Computed properties of Ca3Hf2ZrBi6 (C2/m)

Ca3Hf2ZrBi6 was modelled from CaZrBi2 (R-3m) by replacing 66.7% of the Zr by Hf in an ordered pattern.

How was it computed?
r2SCAN: meta-GGA DFT, gave the structure
HSE06: hybrid DFT, relaxed for itself
PBEsol: plane-wave DFT, relaxed for itself
r2SCAN+SOC: meta-GGA DFT, at the r2SCAN geometry

Computing times, on virtual CPUs of a shared Intel Xeon server
Method | k-points | One run
r2SCAN | 6×6×5 | 3.5 min on 2 CPUs
PBEsol | 6×6×5 | 4.7 min on 1 CPU
r2SCAN+SOC | 6×6×5 | 7 min on 8 CPUs
HSE06 | 6×6×5 | 2.3 min on 16 CPUs
One run is the wall time to compute the 12-atom cell from scratch, at fixed geometry with those k-points, plus any analysis of its bands, orbitals and charges, which differs between methods.

HSE06 tends to make a metal's bands too wide and its moments too large, so a GGA is often nearer to measurement. The density of states is a broadened average over interpolated bands, and can be 20% or more from the value at the Fermi level itself.

Where are the atoms?
{"space_group": "C2/m (No. 12)", "abc_angstrom": [7.46, 12.918, 7.838], "angles": [90, 108.47, 90], "sites": [["Ca", "4g", 0, 0.3347, 0], ["Ca", "2a", 0, 0, 0], ["Hf", "4h", 0, 0.167, 0.5], ["Zr", "2d", 0, 0.5, 0.5], ["Bi", "8j", 0.2562, 0.1677, 0.2721], ["Bi", "4i", 0.2399, 0, 0.727]]}

What does the calculation predict?
Formation energy (eV/atom): r2SCAN gives −0.661, HSE06 gives −0.635, PBEsol gives −0.534
Volume per atom (Å³): r2SCAN gives 29.85, HSE06 gives 29.76, PBEsol gives 28.78
Density of states within 0.4 eV of E_F (states/eV per atom): r2SCAN gives 0.24, HSE06 gives 0.19, PBEsol gives 0.31, r2SCAN+SOC gives 0.29

It has no band gap in r2SCAN, and the states at the Fermi level are mainly Hf d, Bi p and Zr d. It has none in HSE06 either.

What is known of its stability?
At 0 K, r2SCAN finds no imaginary vibration at the zone centre.